Relaxed structures: MoRu2Al

In MoRu2Al, every Ru atom was replaced by Ni, Rh or Ir. Each began in the structure of MoRu2Al, and the atoms and the lattice relaxed within its symmetry.

MoRu2Al (P4/mmm), relaxed in LDA (Quantum ESPRESSO):
{"group": "P4/mmm", "cell": {"a": 2.941, "c": 6.228}, "sites": [["Al", "1d", 0.5, 0.5, 0.5], ["Mo", "1c", 0.5, 0.5, 0], ["Ru", "2g", 0, 0, 0.2614]]}

MoRu2Al (P4/mmm), relaxed in SCAN+rVV10 (VASP):
{"group": "P4/mmm", "cell": {"a": 2.964, "c": 6.238}, "sites": [["Al", "1d", 0.5, 0.5, 0.5], ["Mo", "1c", 0.5, 0.5, 0], ["Ru", "2g", 0, 0, 0.2616]]}

MoNi2Al (P4/mmm), relaxed in LDA (Quantum ESPRESSO):
{"group": "P4/mmm", "cell": {"a": 2.647, "c": 6.763}, "sites": [["Al", "1d", 0.5, 0.5, 0.5], ["Mo", "1c", 0.5, 0.5, 0], ["Ni", "2g", 0, 0, 0.2698]]}

MoNi2Al (P4/mmm), relaxed in SCAN+rVV10 (VASP):
{"group": "P4/mmm", "cell": {"a": 2.674, "c": 6.752}, "sites": [["Al", "1d", 0.5, 0.5, 0.5], ["Mo", "1c", 0.5, 0.5, 0], ["Ni", "2g", 0, 0, 0.2731]]}

MoRh2Al (P4/mmm), relaxed in LDA (Quantum ESPRESSO):
{"group": "P4/mmm", "cell": {"a": 2.79, "c": 6.902}, "sites": [["Al", "1d", 0.5, 0.5, 0.5], ["Mo", "1c", 0.5, 0.5, 0], ["Rh", "2g", 0, 0, 0.2678]]}

MoRh2Al (P4/mmm), relaxed in SCAN+rVV10 (VASP):
{"group": "P4/mmm", "cell": {"a": 2.81, "c": 6.881}, "sites": [["Al", "1d", 0.5, 0.5, 0.5], ["Mo", "1c", 0.5, 0.5, 0], ["Rh", "2g", 0, 0, 0.2719]]}

MoIr2Al (P4/mmm), relaxed in LDA (Quantum ESPRESSO):
{"group": "P4/mmm", "cell": {"a": 2.812, "c": 6.941}, "sites": [["Al", "1d", 0.5, 0.5, 0.5], ["Ir", "2g", 0, 0, 0.266], ["Mo", "1c", 0.5, 0.5, 0]]}

MoIr2Al (P4/mmm), relaxed in SCAN+rVV10 (VASP):
{"group": "P4/mmm", "cell": {"a": 2.812, "c": 6.918}, "sites": [["Al", "1d", 0.5, 0.5, 0.5], ["Ir", "2g", 0, 0, 0.2683], ["Mo", "1c", 0.5, 0.5, 0]]}

MoNi2Al (P4/mmm), held on the lattice of MoRu2Al, relaxed in r2SCAN (VASP):
{"group": "P4/mmm", "cell": {"a": 2.978, "c": 6.286}, "sites": [["Al", "1d", 0.5, 0.5, 0.5], ["Mo", "1c", 0.5, 0.5, 0], ["Ni", "2g", 0, 0, 0.2681]]}

MoNi2Al (P4/mmm), held on the lattice of MoRu2Al, relaxed in PBEsol (VASP):
{"group": "P4/mmm", "cell": {"a": 2.963, "c": 6.262}, "sites": [["Al", "1d", 0.5, 0.5, 0.5], ["Mo", "1c", 0.5, 0.5, 0], ["Ni", "2g", 0, 0, 0.2658]]}

MoNi2Al (P4/mmm), held on the lattice of MoRu2Al, relaxed in LDA (Quantum ESPRESSO):
{"group": "P4/mmm", "cell": {"a": 2.941, "c": 6.228}, "sites": [["Al", "1d", 0.5, 0.5, 0.5], ["Mo", "1c", 0.5, 0.5, 0], ["Ni", "2g", 0, 0, 0.2664]]}

MoNi2Al (P4/mmm), held on the lattice of MoRu2Al, relaxed in SCAN+rVV10 (VASP):
{"group": "P4/mmm", "cell": {"a": 2.964, "c": 6.239}, "sites": [["Al", "1d", 0.5, 0.5, 0.5], ["Mo", "1c", 0.5, 0.5, 0], ["Ni", "2g", 0, 0, 0.2684]]}
